Computed properties of Hf2Zr3CN4 (R-3m)

This crystal was modelled from Hf2Ti3CN4 (R-3m; itself made from Ti5CN4 by substitution) by replacing Ti by Zr.

Structure relaxed by r2SCAN in the program VASP. Relaxed separately: the machine-learned potential SevenNet-l3i5.

Computing times, on virtual CPUs of a shared Intel Xeon server
Method | k-points | One run
r2SCAN (VASP) | 12×12×12 | 1.8 min on 16 CPUs
rSCAN (VASP) | 12×12×12 | 5.1 min on 8 CPUs
SevenNet-l3i5 | n/a | under 1 s on 1 CPU
One run is the wall time to compute the 10-atom cell from scratch, at fixed geometry with those k-points, plus any analysis of its bands, orbitals and charges, which differs between methods.

The formation energy's elemental references include diamond-cubic C. The density of states is a broadened average over interpolated bands, and can be 20% or more from the value at the Fermi level itself.

The crystal is trigonal (R-3m). Its primitive cell in POSCAR format:
Hf2Zr3CN4
1.0
-3.2416 0 0
1.6208 -2.8073 0
1.6208 0.9358 13.2228
C N Zr Hf
1 4 3 2
Direct
0 0.5 0.5
0.2009 0.1004 0.3013
0.4005 0.7003 0.1008
0.5995 0.2997 0.8992
0.7991 0.8996 0.6987
0.2006 0.6003 0.8009
0 0 0
0.7994 0.3997 0.1991
0.3991 0.1995 0.5986
0.6009 0.8005 0.4014

Property | r2SCAN | SevenNet-l3i5
Formation energy (eV/atom) | −1.855 | −1.616
Volume per atom (Å³) | 12.03 | 12.22
Bulk modulus (GPa) | n/a | 252
Density of states at E_F (states/eV per atom) | 0.29 | n/a

It has no band gap in r2SCAN, and the states at the Fermi level are mainly Zr d and Hf d.

At 0 K, SevenNet-l3i5 finds no imaginary vibration in a supercell of 40 atoms.